Computed properties of MgGeF6 (P-31c)

MgGeF6 was built from MgTiF6 (P-31c) by replacing Ti by Ge.

How was it computed?
r2SCAN: meta-GGA DFT (VASP), gave the structure
HSE06: hybrid DFT (VASP), at the r2SCAN geometry
PBEsol: plane-wave DFT (GPAW), relaxed for itself

Computing times, on virtual CPUs of a shared AMD EPYC server
Method | k-points | One run
r2SCAN (VASP) | 6×6×3 | not given
PBEsol (GPAW) | 6×6×3 | 3.2 min on 2 CPUs
SCAN (VASP) | 6×6×3 | not given
MVS (VASP) | 6×6×3 | not given
HSE06 (VASP) | 3×3×2 | not given
MN12-SX (VASP) | 3×3×2 | not given
HSE06+BSE (VASP) | 4×4×2 | not given
One run is the wall time to compute the 16-atom cell from scratch, at fixed geometry with those k-points, plus any analysis of its bands, orbitals and charges, which differs between methods. The time of a method with +BSE in its name includes its semilocal bands and screening, but not the run whose gap it borrows.

Optical values are for the mean permittivity over polarisations, from direct transitions, broadened by 0.1 eV or more, and lack excitons, local fields and phonons. They have a k-mesh of their own (8×8×4), which can leave them a few per cent off. For HSE06 they come from the transitions of r2SCAN, all moved by the difference between the direct gaps, which can jump by a few tenths of an eV where that gap changes its k-point or its bands. The onset of absorption is not the band gap. In tests on known crystals, it was typically 23% too low in PBEsol and 8% too low in r2SCAN, but 9% too high with the hybrid HSE06.

Where are the atoms?
The crystal is trigonal (P-31c). Its primitive cell in extended XYZ format, in Å:
16
Lattice="0 4.1708 2.408 0 -4.1708 2.408 8.9596 0 0" pbc="T T T"
F 1.049 -1.214 0.83
F 7.911 1.214 3.986
F 1.049 -0.111 3.349
F 7.911 0.111 1.467
F 1.049 -2.845 3.045
F 7.911 2.845 1.771
F 3.431 -1.214 3.986
F 5.528 1.214 0.83
F 3.431 -0.111 1.467
F 5.528 0.111 3.349
F 3.431 -2.845 1.771
F 5.528 2.845 3.045
Mg 2.24 -1.39 2.408
Mg 6.72 1.39 2.408
Ge 0 0 0
Ge 4.48 0 0

What does the calculation predict?
Method | Band gap (eV) | Formation energy (eV/atom) | Volume per atom (Å³) | Onset of strong absorption (10 per μm), in eV
r2SCAN | 6.92 | −3.139 | 11.25 | 7.75
HSE06 | 8.51 | n/a | n/a | 9.14
PBEsol | 5.69 | −2.877 | 11.59 | 6.59

In r2SCAN the gap is nearly direct; the valence edge is mainly F p; the conduction edge is mainly Ge s, F p and F s. Excitons were added by the Bethe-Salpeter equation (HSE06+BSE, in VASP), on PBEsol bands moved rigidly to the gap of HSE06. In tests, such excitons' binding energies lay up to 35% above those of published calculations. The ions are held still. In a polar crystal their screening weakens the real binding, at times severalfold if it is well under 1 eV. The equation's k-mesh and limited bands can put its refractive index 5% off, or 10% near the absorption edge. HSE06's gap is often 1 to 3 eV too narrow in a wide-gap crystal, and about 1 eV in a thin film, which puts the excitons too low by as much, and an index up to 15% too high. In HSE06+BSE, the lowest direct exciton's binding energy is 2.59 eV, the lowest bright exciton's energy is 6.43 eV, the onset of strong absorption is 6.30 eV and the mean refractive index at 589 nm is 1.49. The binding energy counts from the smallest direct gap, and that exciton is dark or weak.

What has been measured?
A sample of this composition has been made, with a cell that fits R-3 (Schäfer et al., 2022).

What is known of its stability?
At 0 K, the machine-learned potential SevenNet-0 finds no imaginary vibration in a supercell of 64 atoms.